Relaxed structures: In2Ga3PSb4

In In2Ga3PSb4, one Sb atom in 12 (next to 1 Ga and 3 In) was replaced by Se or Sn. All runs used one cell of 30 atoms, in which the atoms and the lattice relaxed.

In2Ga3PSb4 (Cm), relaxed in BEEF-vdW (VASP):
{"group": "Cm", "cell": {"a": 7.712, "b": 4.455, "c": 18.433, "beta": 98.03}, "sites": [["Ga", "2a", 0.108, 0.5, 0.8216], ["Ga", "2a", 0.3947, 0, 0.1839], ["Ga", "2a", 0.4956, 0.5, 0.9873], ["In", "2a", 0.2045, 0, 0.6157], ["In", "2a", 0.2984, 0.5, 0.3952], ["P", "2a", 0.1511, 0.5, 0.9529], ["Sb", "2a", 0.0455, 0, 0.1365], ["Sb", "2a", 0.2583, 0, 0.7725], ["Sb", "2a", 0.3497, 0.5, 0.552], ["Sb", "2a", 0.4441, 0, 0.3324]]}

In2Ga3PSb4 (Cm), relaxed in r2SCAN+D3(BJ) (our DFT code):
{"group": "Cm", "cell": {"a": 7.514, "b": 4.342, "c": 18.005, "beta": 97.99}, "sites": [["Ga", "2a", 0.0044, 0, 0.0125], ["Ga", "2a", 0.1049, 0.5, 0.8154], ["Ga", "2a", 0.3925, 0, 0.1785], ["In", "2a", 0.2013, 0, 0.6047], ["In", "2a", 0.2954, 0.5, 0.3847], ["P", "2a", 0.3489, 0, 0.0466], ["Sb", "2a", 0.0557, 0.5, 0.6677], ["Sb", "2a", 0.1502, 0, 0.4483], ["Sb", "2a", 0.2423, 0.5, 0.2279], ["Sb", "2a", 0.4545, 0.5, 0.8638]]}

In2Ga3PSb4 (Cm), relaxed in HSE06 (our DFT code):
{"group": "Cm", "cell": {"a": 7.55, "b": 4.373, "c": 18.092, "beta": 97.95}, "sites": [["Ga", "2a", 0.0042, 0, 0.0118], ["Ga", "2a", 0.1047, 0.5, 0.8144], ["Ga", "2a", 0.3931, 0, 0.1796], ["In", "2a", 0.2007, 0, 0.6046], ["In", "2a", 0.2947, 0.5, 0.3859], ["P", "2a", 0.3491, 0, 0.0472], ["Sb", "2a", 0.0557, 0.5, 0.6665], ["Sb", "2a", 0.1501, 0, 0.4483], ["Sb", "2a", 0.2432, 0.5, 0.2291], ["Sb", "2a", 0.4544, 0.5, 0.8627]]}

In2Ga3PSb4 (Cm), relaxed in LDA (CP2K):
{"group": "Cm", "cell": {"a": 7.473, "b": 4.309, "c": 17.862, "beta": 98.0}, "sites": [["Ga", "2a", 0.1072, 0.5, 0.8212], ["Ga", "2a", 0.3941, 0, 0.1842], ["Ga", "2a", 0.4955, 0.5, 0.9875], ["In", "2a", 0.2047, 0, 0.6155], ["In", "2a", 0.2991, 0.5, 0.3953], ["P", "2a", 0.1511, 0.5, 0.9536], ["Sb", "2a", 0.0449, 0, 0.1364], ["Sb", "2a", 0.2578, 0, 0.7722], ["Sb", "2a", 0.3506, 0.5, 0.5518], ["Sb", "2a", 0.4452, 0, 0.3324]]}

Se substituting for Sb (next to 1 Ga and 3 In) in In2Ga3PSb4 (Cm), 1 in 12, relaxed in r2SCAN (our DFT code):
30
Lattice="-6.5465 -3.7742 -0.0002 -6.5512 3.7823 -0.0003 2.183 -1.2604 -17.8486" pbc="T T T"
Ga -6.544 -1.305 -17.624
Ga -2.137 -1.237 -17.624
Ga 2.15 -1.241 -17.617
P -4.385 -2.523 -17.032
P -2.154 1.244 -17.032
P -6.554 1.285 -17.032
Ga -4.377 -2.517 -14.67
Ga -6.555 1.275 -14.671
Ga -2.177 1.257 -14.666
Sb -8.738 0.012 -13.797
Sb -4.375 0.005 -13.797
Sb -0.001 0 -13.765
In -8.734 0.016 -10.987
In -4.376 -0.001 -10.987
In 0.011 -0.006 -10.96
Sb -6.566 -1.257 -9.846
Sb -2.19 -1.242 -9.846
Sb -4.346 2.509 -9.84
In -6.583 -1.278 -7.05
In -2.18 -1.217 -7.05
In -4.323 2.496 -7.042
Sb -4.364 -2.513 -5.912
Sb -6.552 1.262 -5.912
Se -2.178 1.257 -5.946
Ga -4.367 -2.515 -3.256
Ga -6.552 1.265 -3.256
Ga -2.183 1.261 -3.31
Sb -8.734 -0.001 -2.457
Sb -4.361 0.008 -2.457
Sb -0.011 0.006 -2.454

Se substituting for Sb (next to 1 Ga and 3 In) in In2Ga3PSb4 (Cm), 1 in 12, relaxed in PBEsol (our DFT code):
30
Lattice="-6.5185 -3.7579 -0.0004 -6.5234 3.7663 -0.0008 2.1729 -1.2545 -17.749" pbc="T T T"
Ga -6.516 -1.291 -17.522
Ga -2.135 -1.236 -17.522
Ga -4.376 2.526 -17.515
P -4.36 -2.508 -16.946
P -2.153 1.243 -16.945
P -6.526 1.272 -16.947
Ga -4.357 -2.504 -14.588
Ga -6.528 1.267 -14.588
Ga -2.172 1.254 -14.583
Sb -8.702 0.013 -13.719
Sb -4.357 0.006 -13.719
Sb -0.002 0.001 -13.695
In -8.696 0.015 -10.924
In -4.356 -0.001 -10.923
In 0.011 -0.006 -10.903
Sb -6.536 -1.253 -9.791
Sb -2.178 -1.237 -9.79
Sb -4.329 2.499 -9.785
In -6.56 -1.274 -7.007
In -2.172 -1.206 -7.007
In -4.302 2.484 -6.999
Sb -4.347 -2.502 -5.88
Sb -6.525 1.257 -5.881
Se -2.17 1.253 -5.906
Ga -2.175 1.256 -3.295
Ga -4.349 -2.504 -3.237
Ga -6.525 1.261 -3.237
Sb -8.698 -0.001 -2.445
Sb -4.344 0.009 -2.445
Sb -0.012 0.007 -2.441

Se substituting for Sb (next to 1 Ga and 3 In) in In2Ga3PSb4 (Cm), 1 in 12, relaxed in BEEF-vdW (VASP):
30
Lattice="-6.6825 -3.8529 -0.0009 -6.6871 3.8608 -0.0017 2.2254 -1.2848 -18.1516" pbc="T T T"
Ga -6.681 -1.331 -17.924
Ga -2.183 -1.262 -17.923
Ga 2.191 -1.265 -17.923
P -4.471 -2.571 -17.314
P -6.691 1.305 -17.315
P -2.209 1.275 -17.31
Ga -4.464 -2.565 -14.917
Ga -6.693 1.295 -14.918
Ga -2.226 1.285 -14.91
Sb -8.921 0.013 -14.031
Sb -4.467 0.006 -14.03
Sb 0 0 -14.01
In -8.915 0.018 -11.167
In -4.469 -0.002 -11.166
In 0.013 -0.007 -11.153
Sb -6.704 -1.288 -10.022
Sb -2.232 -1.264 -10.021
Sb -4.438 2.562 -10.018
In -6.72 -1.299 -7.168
In -2.23 -1.244 -7.167
In -4.419 2.551 -7.161
Se -2.228 1.286 -6.058
Sb -4.459 -2.564 -6.016
Sb -6.691 1.291 -6.017
Ga -2.23 1.288 -3.358
Ga -4.456 -2.561 -3.307
Ga -6.693 1.287 -3.308
Sb -8.92 0.003 -2.507
Sb -4.458 0.01 -2.506
Sb -0.005 0.003 -2.509

Se substituting for Sb (next to 1 Ga and 3 In) in In2Ga3PSb4 (Cm), 1 in 12, relaxed in r2SCAN+D3(BJ) (our DFT code):
30
Lattice="-6.5094 -3.7531 0.0002 -6.5138 3.7608 0.0004 2.172 -1.254 -17.7572" pbc="T T T"
Ga -6.505 -1.297 -17.531
Ga -2.125 -1.232 -17.531
Ga 2.14 -1.236 -17.523
P -4.358 -2.51 -16.952
P -2.141 1.236 -16.952
P -6.515 1.276 -16.951
Ga -4.351 -2.504 -14.599
Ga -2.163 1.249 -14.595
Ga -6.516 1.267 -14.598
Sb -8.687 0.011 -13.729
Sb -4.348 0.004 -13.729
Sb 0.001 0 -13.698
In -8.684 0.016 -10.935
In -4.351 -0.002 -10.935
In 0.013 -0.007 -10.908
Sb -6.528 -1.251 -9.793
Sb -2.177 -1.235 -9.793
Sb -4.319 2.494 -9.786
In -6.548 -1.273 -7.012
In -2.167 -1.207 -7.013
In -4.296 2.48 -7.003
Sb -4.338 -2.5 -5.877
Se -2.165 1.25 -5.904
Sb -6.514 1.254 -5.877
Ga -2.172 1.254 -3.289
Ga -4.343 -2.501 -3.236
Ga -6.515 1.258 -3.236
Sb -8.685 -0.002 -2.441
Sb -4.336 0.008 -2.441
Sb -0.011 0.007 -2.438

Se substituting for Sb (next to 1 Ga and 3 In) in In2Ga3PSb4 (Cm), 1 in 12, relaxed in HSE06 (our DFT code):
30
Lattice="-6.5442 -3.7778 -0.0002 -6.5447 3.7786 -0.0004 2.1806 -1.259 -17.8798" pbc="T T T"
Ga -6.546 -1.274 -17.613
Ga -2.169 -1.251 -17.612
Ga -4.378 2.527 -17.614
P -4.364 -2.518 -17.069
P -6.546 1.26 -17.069
P -2.185 1.261 -17.06
Ga -4.362 -2.518 -14.704
Ga -6.544 1.259 -14.704
Ga -2.183 1.26 -14.691
Sb -8.726 0.006 -13.807
Sb -4.368 -0.003 -13.807
Sb 0.004 -0.002 -13.811
In -8.727 0.014 -11.002
In -4.375 -0.006 -11.001
In 0.01 -0.006 -11.004
Sb -6.565 -1.27 -9.873
Sb -2.182 -1.236 -9.873
Sb -4.346 2.509 -9.874
In -6.585 -1.281 -7.074
In -2.182 -1.213 -7.074
In -4.323 2.496 -7.076
Se -2.182 1.26 -5.963
Sb -4.364 -2.52 -5.936
Sb -6.544 1.262 -5.936
Ga -4.363 -2.518 -3.274
Ga -6.545 1.259 -3.274
Ga -2.179 1.258 -3.307
Sb -8.727 -0.005 -2.445
Sb -4.358 0.004 -2.445
Sb -0.002 0.001 -2.443

Se substituting for Sb (next to 1 Ga and 3 In) in In2Ga3PSb4 (Cm), 1 in 12, relaxed in LDA (CP2K):
30
Lattice="-6.4649 -3.7272 -0.0001 -6.4696 3.7352 -0.0002 2.1561 -1.2449 -17.5987" pbc="T T T"
Ga -6.461 -1.281 -17.377
Ga -2.117 -1.226 -17.376
Ga -4.338 2.505 -17.369
P -4.324 -2.49 -16.802
P -2.132 1.231 -16.802
P -6.47 1.263 -16.802
Ga -4.32 -2.485 -14.459
Ga -2.152 1.243 -14.455
Ga -6.473 1.257 -14.459
Sb -8.629 0.012 -13.601
Sb -4.32 0.005 -13.601
Sb -0.001 0 -13.576
In -8.624 0.015 -10.828
In -4.32 -0.001 -10.828
In 0.012 -0.007 -10.808
Sb -6.482 -1.243 -9.71
Sb -2.16 -1.227 -9.71
Sb -4.292 2.478 -9.704
In -6.504 -1.263 -6.949
In -2.154 -1.198 -6.949
In -4.268 2.464 -6.941
Se -2.151 1.242 -5.855
Sb -4.31 -2.482 -5.832
Sb -6.471 1.246 -5.832
Ga -2.158 1.246 -3.265
Ga -4.314 -2.483 -3.211
Ga -6.471 1.251 -3.212
Sb -8.627 0 -2.423
Sb -4.309 0.009 -2.423
Sb -0.012 0.007 -2.42

Sn substituting for Sb (next to 1 Ga and 3 In) in In2Ga3PSb4 (Cm), 1 in 12, relaxed in r2SCAN (our DFT code):
30
Lattice="-6.5233 -3.7993 0.0015 -6.4946 3.7497 0.0031 2.1712 -1.2536 -18.0105" pbc="T T T"
Ga -6.503 -1.278 -17.784
Ga -2.173 -1.278 -17.786
Ga -4.315 2.491 -17.784
P -4.346 -2.542 -17.16
P -6.495 1.235 -17.158
P -2.152 1.242 -17.167
Ga -4.351 -2.537 -14.802
Ga -6.502 1.237 -14.801
Ga -2.161 1.247 -14.811
Sb -8.667 -0.043 -13.911
Sb -4.325 -0.022 -13.913
Sb 0.009 -0.005 -13.9
In -8.681 -0.043 -11.105
In -4.332 -0.009 -11.106
In -0.029 0.017 -11.09
Sb -6.483 -1.277 -9.927
Sb -2.164 -1.296 -9.929
Sb -4.326 2.498 -9.945
In -6.569 -1.295 -7.11
In -2.192 -1.213 -7.112
In -4.289 2.476 -7.134
Sb -4.336 -2.555 -5.988
Sb -6.479 1.234 -5.986
Sn -2.143 1.237 -5.923
Ga -4.356 -2.531 -3.325
Ga -6.51 1.239 -3.323
Ga -2.179 1.258 -3.32
Sb -8.678 -0.033 -2.437
Sb -4.339 -0.018 -2.438
Sb -0.004 0.002 -2.442

Sn substituting for Sb (next to 1 Ga and 3 In) in In2Ga3PSb4 (Cm), 1 in 12, relaxed in PBEsol (our DFT code):
30
Lattice="-6.492 -3.7827 0.0027 -6.4621 3.7309 0.0054 2.1653 -1.2501 -17.9312" pbc="T T T"
Ga -6.467 -1.275 -17.696
Ga -2.159 -1.276 -17.698
Ga -4.289 2.476 -17.696
P -4.32 -2.534 -17.089
P -6.457 1.226 -17.086
P -2.135 1.232 -17.099
Ga -4.327 -2.529 -14.735
Ga -6.465 1.229 -14.733
Ga -2.145 1.238 -14.746
Sb -8.619 -0.047 -13.851
Sb -4.299 -0.026 -13.854
Sb 0.013 -0.007 -13.838
In -8.634 -0.051 -11.058
In -4.303 -0.011 -11.061
In -0.029 0.017 -11.043
Sb -6.443 -1.273 -9.879
Sb -2.149 -1.297 -9.882
Sb -4.301 2.483 -9.9
In -6.536 -1.295 -7.078
In -2.177 -1.206 -7.081
In -4.264 2.462 -7.104
Sb -4.311 -2.545 -5.962
Sb -6.444 1.223 -5.96
Sn -2.133 1.231 -5.888
Ga -4.339 -2.518 -3.311
Ga -6.48 1.234 -3.309
Ga -2.172 1.254 -3.294
Sb -8.637 -0.031 -2.419
Sb -4.321 -0.019 -2.422
Sb -0.005 0.003 -2.428

Sn substituting for Sb (next to 1 Ga and 3 In) in In2Ga3PSb4 (Cm), 1 in 12, relaxed in BEEF-vdW (VASP):
30
Lattice="-6.6509 -3.8764 -0.0003 -6.6192 3.8216 -0.0005 2.2053 -1.2732 -18.3746" pbc="T T T"
Ga -6.635 -1.302 -18.143
Ga -2.222 -1.301 -18.143
Ga -4.4 2.54 -18.144
P -4.437 -2.59 -17.499
P -6.627 1.261 -17.499
P -2.2 1.27 -17.505
Ga -4.444 -2.579 -15.108
Ga -6.639 1.262 -15.108
Ga -2.215 1.279 -15.115
Sb -8.846 -0.04 -14.196
Sb -4.42 -0.017 -14.195
Sb -0.001 0.001 -14.184
In -8.859 -0.044 -11.334
In -4.424 -0.004 -11.334
In -0.045 0.026 -11.32
Sb -4.423 2.553 -10.159
Sb -6.616 -1.299 -10.138
Sb -2.215 -1.319 -10.138
In -6.693 -1.323 -7.262
In -2.232 -1.24 -7.262
In -4.374 2.525 -7.29
Sb -4.417 -2.608 -6.114
Sb -6.601 1.253 -6.114
Sn -2.184 1.261 -6.045
Ga -4.438 -2.581 -3.392
Ga -6.634 1.258 -3.393
Ga -2.217 1.28 -3.383
Sb -8.844 -0.039 -2.485
Sb -4.42 -0.019 -2.485
Sb -0.001 0.001 -2.488

Sn substituting for Sb (next to 1 Ga and 3 In) in In2Ga3PSb4 (Cm), 1 in 12, relaxed in r2SCAN+D3(BJ) (our DFT code):
30
Lattice="-6.488 -3.77 0.0026 -6.467 3.7337 0.0053 2.1666 -1.2509 -17.9174" pbc="T T T"
Ga -6.468 -1.265 -17.687
Ga -2.159 -1.27 -17.689
Ga -4.294 2.479 -17.688
P -4.319 -2.524 -17.073
P -6.462 1.232 -17.07
P -2.139 1.235 -17.08
Ga -4.32 -2.521 -14.723
Ga -6.465 1.232 -14.72
Ga -2.145 1.238 -14.732
Sb -8.621 -0.035 -13.839
Sb -4.301 -0.02 -13.842
Sb 0.012 -0.007 -13.831
In -8.629 -0.042 -11.046
In -4.299 -0.009 -11.048
In -0.019 0.011 -11.036
Sb -6.446 -1.266 -9.876
Sb -2.148 -1.288 -9.878
Sb -4.306 2.486 -9.891
In -6.534 -1.289 -7.081
In -2.172 -1.201 -7.084
In -4.27 2.465 -7.101
Sb -4.313 -2.529 -5.952
Sb -6.454 1.23 -5.95
Sn -2.143 1.237 -5.883
Ga -4.333 -2.511 -3.305
Ga -6.48 1.238 -3.302
Ga -2.17 1.253 -3.294
Sb -8.638 -0.022 -2.418
Sb -4.321 -0.012 -2.421
Sb -0.005 0.003 -2.426

Sn substituting for Sb (next to 1 Ga and 3 In) in In2Ga3PSb4 (Cm), 1 in 12, relaxed in LDA (CP2K):
30
Lattice="-6.4405 -3.7513 0.0035 -6.412 3.702 0.007 2.1519 -1.2424 -17.7601" pbc="T T T"
Ga -6.413 -1.267 -17.534
Ga -2.138 -1.266 -17.537
Ga -4.254 2.456 -17.534
P -4.282 -2.515 -16.926
P -6.404 1.214 -16.923
P -2.116 1.221 -16.934
Ga -4.288 -2.509 -14.587
Ga -6.412 1.217 -14.583
Ga -2.126 1.227 -14.596
Sb -8.548 -0.046 -13.712
Sb -4.263 -0.027 -13.716
Sb 0.016 -0.009 -13.703
In -8.566 -0.048 -10.943
In -4.27 -0.011 -10.946
In -0.024 0.014 -10.931
Sb -6.393 -1.265 -9.781
Sb -2.13 -1.284 -9.785
Sb -4.265 2.462 -9.798
In -6.487 -1.287 -7.003
In -2.157 -1.192 -7.006
In -4.228 2.441 -7.022
Sb -4.276 -2.521 -5.907
Sb -6.395 1.212 -5.904
Sn -2.114 1.221 -5.845
Ga -4.303 -2.498 -3.28
Ga -6.429 1.224 -3.276
Ga -2.153 1.243 -3.284
Sb -8.568 -0.034 -2.402
Sb -4.283 -0.016 -2.406
Sb -0.006 0.004 -2.412
